Computed properties of Ba4ZnCd3Sn4 (Imm2)

This crystal was derived from BaZnSn (P63/mmc) by replacing 75% of the Zn by Cd in an ordered pattern.

r2SCAN: meta-GGA DFT, gave the structure
HSE06: hybrid DFT, relaxed for itself
PBEsol: plane-wave DFT, relaxed for itself
MACE-MPA-0: machine-learned potential, relaxed for itself

Computing times, on virtual CPUs of a shared AMD EPYC server
Method | k-points | One run
r2SCAN | 7×7×7 | 3.5 min on 2 CPUs
PBEsol | 7×7×7 | 2.2 min on 2 CPUs
r2SCAN+SOC | 7×7×7 | 2.4 min on 8 CPUs
HISS | 7×7×7 | 2 min on 16 CPUs
HSE06 | 7×7×7 | 2.1 min on 16 CPUs
MACE-MPA-0 | n/a | under 1 s on 1 CPU
One run is the wall time to compute the 12-atom cell from scratch, at fixed geometry with those k-points, plus any analysis of its bands, orbitals and charges, which differs between methods.

HSE06 tends to make a metal's bands too wide and its moments too large, so a GGA is often nearer to measurement. The density of states is a broadened average over interpolated bands, and can be 20% or more from the value at the Fermi level itself.

data_Ba4ZnCd3Sn4
_symmetry_space_group_name_H-M 'Imm2'
_symmetry_Int_Tables_number 44
_cell_length_a 4.888
_cell_length_b 19.619
_cell_length_c 8.466
_cell_angle_alpha 90
_cell_angle_beta 90
_cell_angle_gamma 90
loop_
_atom_site_label
_atom_site_fract_x
_atom_site_fract_y
_atom_site_fract_z
Cd1 0.5 0 0.1671
Zn1 0 0 0.6663
Cd2 0 0.2493 0.3332
Sn1 0 0.2526 0.6664
Sn2 0 0 0.3443
Sn3 0 0.5 0.324
Ba1 0 0.375 0.0023
Ba2 0 0.1237 0.9972

At 0 K, r2SCAN finds no imaginary vibration at the zone centre, though MACE-MPA-0 finds a vibration that is very soft or unstable.

Property | Method and value
Formation energy (eV/atom) | r2SCAN gives −0.653, HSE06 gives −0.617, PBEsol gives −0.565, MACE-MPA-0 gives −0.533
Volume per atom (Å³) | r2SCAN gives 33.83, HSE06 gives 33.94, PBEsol gives 32.23, MACE-MPA-0 gives 34.32
Bulk modulus (GPa) | PBEsol gives 36
Density of states within 0.4 eV of E_F (states/eV per atom) | r2SCAN gives 0.28, HSE06 gives 0.22, PBEsol gives 0.37
Shear modulus (GPa) | PBEsol gives 24
Debye temperature from elasticity (K) | PBEsol gives 206

It has no band gap in r2SCAN. It has none in HISS or HSE06 either.